Relaxed structures: Pd8AgTe2

Films of Pd8AgTe2 were cut with (100) or (110) faces. Each has the bulk's composition, and bare surfaces. Indices refer to the conventional cell of the ordered crystal (C2/m). The in-plane lattice was held at the bulk's, and all atoms relaxed.

Pd8AgTe2 (C2/m), relaxed in r2SCAN (VASP):
{"group": "C2/m", "cell": {"a": 15.177, "b": 4.126, "c": 6.32, "beta": 109.59}, "sites": [["Ag", "2a", 0, 0, 0], ["Pd", "4i", 0.0363, 0.5, 0.7421], ["Pd", "4i", 0.0856, 0, 0.4617], ["Pd", "4i", 0.1415, 0.5, 0.2073], ["Pd", "4i", 0.1773, 0, 0.9375], ["Te", "4i", 0.1929, 0.5, 0.6625]]}

Pd8AgTe2 (C2/m), relaxed in LDA (SIESTA):
{"group": "C2/m", "cell": {"a": 14.535, "b": 4.03, "c": 6.297, "beta": 108.89}, "sites": [["Ag", "2a", 0, 0, 0], ["Pd", "4i", 0.0361, 0.5, 0.7344], ["Pd", "4i", 0.0859, 0, 0.4538], ["Pd", "4i", 0.1408, 0.5, 0.1927], ["Pd", "4i", 0.1749, 0, 0.921], ["Te", "4i", 0.2041, 0.5, 0.6629]]}

The (100) surface of Pd8AgTe2 (C2/m), 13.8 Å film, relaxed in PBEsol (VASP):
22
Lattice="4.0696 0 0 0 6.3298 0 0 0 25.4715" pbc="T T F"
Te 0 5.584 6.493
Pd 2.035 1.094 6.898
Pd 0 2.977 7.349
Pd 2.035 4.868 8.016
Pd 0 0.574 8.744
Ag 2.035 2.419 9.282
Pd 0 4.256 9.77
Pd 2.035 6.248 10.441
Pd 0 1.817 11.261
Pd 2.035 3.73 11.728
Te 0 5.521 12.022
Te 2.035 1.737 13.449
Pd 0 3.528 13.744
Pd 2.035 5.441 14.21
Pd 0 1.01 15.03
Pd 2.035 3.002 15.701
Ag 0 4.839 16.19
Pd 2.035 0.354 16.728
Pd 0 2.39 17.455
Pd 2.035 4.28 18.122
Pd 0 6.164 18.574
Te 2.035 1.674 18.979

The (100) surface of Pd8AgTe2 (C2/m), 13.8 Å film, relaxed in r2SCAN (VASP):
22
Lattice="4.126 0 0 0 6.32 0 0 0 25.4715" pbc="T T F"
Te 0 5.523 6.358
Pd 2.063 1.051 6.756
Pd 0 2.916 7.217
Pd 2.063 4.796 7.883
Pd 0 0.509 8.629
Ag 2.063 2.341 9.192
Pd 0 4.161 9.671
Pd 2.063 6.145 10.34
Pd 0 1.743 11.175
Pd 2.063 3.636 11.703
Te 0 5.466 11.896
Te 2.063 1.781 13.575
Pd 0 3.611 13.769
Pd 2.063 5.504 14.296
Pd 0 1.102 15.132
Pd 2.063 3.086 15.8
Ag 0 4.905 16.28
Pd 2.063 0.418 16.842
Pd 0 2.45 17.589
Pd 2.063 4.331 18.255
Pd 0 6.196 18.715
Te 2.063 1.724 19.113

The (100) surface of Pd8AgTe2 (C2/m), 13.8 Å film, relaxed in LDA (SIESTA):
22
Lattice="4.0311 0 0 0 6.2978 0 0 0 25.4715" pbc="T T F"
Te 0 5.557 6.489
Pd 2.016 1.115 6.987
Pd 0 2.947 7.424
Pd 2.016 4.852 8.074
Pd 0 0.577 8.784
Ag 2.016 2.43 9.327
Pd 0 4.268 9.782
Pd 2.016 6.239 10.438
Pd 0 1.861 11.232
Pd 2.016 3.741 11.718
Te 0 5.517 12.071
Te 2.016 1.704 13.4
Pd 0 3.481 13.754
Pd 2.016 5.36 14.239
Pd 0 0.982 15.034
Pd 2.016 2.953 15.689
Ag 0 4.791 16.144
Pd 2.016 0.347 16.687
Pd 0 2.369 17.398
Pd 2.016 4.274 18.047
Pd 0 6.107 18.485
Te 2.016 1.664 18.982

The (110) surface of Pd8AgTe2 (C2/m), 7.8 Å film, relaxed in PBEsol (VASP):
22
Lattice="6.3298 -0.0005 0 -2.4198 7.2213 0 0 0 20.5304" pbc="T T F"
Pd -0.872 7.097 6.602
Te 0.415 4.854 7.035
Pd 1.952 2.725 7.665
Pd 2.834 5.66 7.685
Pd 4.712 3.344 7.848
Pd 3.512 0.541 8.279
Ag -0.171 1.064 8.266
Pd -1.069 5.935 8.981
Pd 0.444 3.748 9.771
Te 3.09 4.074 9.769
Pd 1.742 1.42 10.195
Pd 4.588 2.034 10.335
Te 0.82 6.601 10.762
Pd 3.466 6.927 10.76
Pd -1.351 4.74 11.549
Ag 0.171 2.39 12.265
Pd 2.817 2.912 12.251
Pd 1.618 0.11 12.682
Pd 1.076 5.015 12.846
Pd 4.377 0.729 12.865
Te 3.494 5.821 13.496
Pd 4.781 3.578 13.928

The (110) surface of Pd8AgTe2 (C2/m), 7.8 Å film, relaxed in LDA (SIESTA):
22
Lattice="6.2978 0.0232 0 -2.3807 7.1537 0 0 0 20.5304" pbc="T T F"
Pd -0.841 7.105 6.683
Te 0.44 4.798 7.019
Pd 1.966 2.658 7.683
Pd 2.885 5.673 7.652
Pd 4.653 3.328 7.855
Pd 3.518 0.548 8.298
Ag -0.177 1.082 8.325
Pd -1.062 5.889 9
Pd 0.39 3.659 9.715
Te 3.052 4.103 9.776
Pd 1.768 1.414 10.19
Pd 4.543 2.035 10.34
Te 0.878 6.5 10.755
Pd 3.539 6.944 10.815
Pd -1.306 4.69 11.531
Ag 0.189 2.344 12.205
Pd 2.792 2.901 12.233
Pd 1.657 0.121 12.675
Pd 4.345 0.791 12.847
Pd 1.045 4.93 12.878
Te 3.49 5.805 13.512
Pd 4.77 3.497 13.848
